Relaxed structures: ZnS

Biaxial strain was applied to ZnS in the (0001) plane. Positive strain is tensile. The atoms and the rest of the lattice relaxed, so that the only stress is the imposed one.

ZnS (P63mc), -0.75% biaxial strain in the (0001) plane, relaxed in PBEsol (GPAW):
{"group": "P6_3mc", "cell": {"a": 3.753, "c": 6.235}, "sites": [["S", "2b", "1/3", "2/3", 0.3734], ["Zn", "2b", "1/3", "2/3", 0.0016]]}

ZnS (P63mc), -0.75% biaxial strain in the (0001) plane, relaxed in PBE (VASP):
{"group": "P6_3mc", "cell": {"a": 3.819, "c": 6.337}, "sites": [["S", "2b", "1/3", "2/3", 0.3737], ["Zn", "2b", "1/3", "2/3", 0.0013]]}

ZnS (P63mc), -0.75% biaxial strain in the (0001) plane, relaxed in LDA (CP2K):
{"group": "P6_3mc", "cell": {"a": 3.718, "c": 6.19}, "sites": [["S", "2b", "1/3", "2/3", 0.3731], ["Zn", "2b", "1/3", "2/3", 0.0019]]}

ZnS (P63mc), +0.75% biaxial strain in the (0001) plane, relaxed in PBEsol (GPAW):
{"group": "P6_3mc", "cell": {"a": 3.809, "c": 6.177}, "sites": [["S", "2b", "1/3", "2/3", 0.3757], ["Zn", "2b", "1/3", "2/3", 0.9993]]}

ZnS (P63mc), +0.75% biaxial strain in the (0001) plane, relaxed in PBE (VASP):
{"group": "P6_3mc", "cell": {"a": 3.877, "c": 6.282}, "sites": [["S", "2b", "1/3", "2/3", 0.3758], ["Zn", "2b", "1/3", "2/3", 0.9992]]}

ZnS (P63mc), +1.5% biaxial strain in the (0001) plane, relaxed in PBEsol (GPAW):
{"group": "P6_3mc", "cell": {"a": 3.838, "c": 6.149}, "sites": [["S", "2b", "1/3", "2/3", 0.3768], ["Zn", "2b", "1/3", "2/3", 0.9982]]}

ZnS (P63mc), +1.5% biaxial strain in the (0001) plane, relaxed in PBE (VASP):
{"group": "P6_3mc", "cell": {"a": 3.906, "c": 6.256}, "sites": [["S", "2b", "1/3", "2/3", 0.3768], ["Zn", "2b", "1/3", "2/3", 0.9982]]}

ZnS (P63mc), +1.5% biaxial strain in the (0001) plane, other dimensions held, relaxed in PBEsol (GPAW):
{"group": "P6_3mc", "cell": {"a": 3.838, "c": 6.206}, "sites": [["S", "2b", "1/3", "2/3", 0.376], ["Zn", "2b", "1/3", "2/3", 0.999]]}

ZnS (P63mc), +1.5% biaxial strain in the (0001) plane, other dimensions held, relaxed in PBE (VASP):
{"group": "P6_3mc", "cell": {"a": 3.906, "c": 6.31}, "sites": [["S", "2b", "1/3", "2/3", 0.376], ["Zn", "2b", "1/3", "2/3", 0.999]]}
